PbBiAsSe5 (P-1)

PbBiAsSe5 was modelled from PbBiPO5 (P-1) by replacing P by As, then replacing O by Se.

The geometry is from HSE06 (our DFT code, 420 eV cutoff) under symmetry constraints. Single-point runs followed with r2SCAN+rVV10 (VASP). Values from r2SCAN (our DFT code) follow a separate relaxation.

Computing times, on virtual CPUs of a shared AMD EPYC server
Method | k-points | One run
HSE06 (our DFT code) | 3×2×3 | 53 s on 4 CPUs
r2SCAN (our DFT code) | 4×3×4 | 2.5 min on 2 CPUs
r2SCAN+rVV10 (VASP) | 4×3×4 | not given
LMBJ (VASP) | 4×3×4 | not given
HISS (our DFT code) | 3×2×3 | 64 s on 4 CPUs
One run is the wall time to compute the 16-atom cell from scratch, at fixed geometry with those k-points, plus any analysis of its bands, orbitals and charges, which differs between methods. Semilocal runs correct the energies, forces and stresses of HSE06 (our DFT code) and HISS (our DFT code) for a coarse k-mesh, and a single run's time leaves them out.

An atom moved by 1.0 Å as the cell relaxed, so its bonds may not be those that it was built with. Spin-orbit coupling is left out of the properties listed below, though the crystal holds Bi and Pb. The HSE06 k-mesh is coarse, which can put its gap about 0.05 eV off.

Triclinic, P-1 (No. 2), with a = 7.198 Å, b = 8.625 Å, c = 8.874 Å, α = 106.7°, β = 103.3°, γ = 105.0°
Se 2i (0.069, 0.243, 0.661), 2i (0.122, 0.390, 0.151), 2i (0.249, 0.033, 0.962), 2i (0.631, 0.355, 0.400), 2i (0.547, 0.147, 0.705)
As 2i (0.202, 0.665, 0.353)
Pb 2i (0.193, 0.103, 0.306)
Bi 2i (0.684, 0.262, 0.065)

Band gap (eV): HSE06 gives 1.54, r2SCAN gives 1.04, r2SCAN+rVV10 gives 1.07
Formation energy (eV/atom): HSE06 gives −0.246, r2SCAN gives −0.275
Volume per atom (Å³): HSE06 gives 30.08, r2SCAN gives 29.53
Bulk modulus (GPa): HSE06 gives 14, r2SCAN gives 15
Harmonic-mean hole mass (m_e): r2SCAN gives 0.74, r2SCAN+rVV10 gives 0.74

PBEsol in our DFT code disagrees on the volume per atom, giving 26.72 Å³. The machine-learned potential SevenNet-0 has no result, as it relaxes the crystal to another structure.

At 0 K, PBEsol in our DFT code finds no imaginary vibration at the zone centre.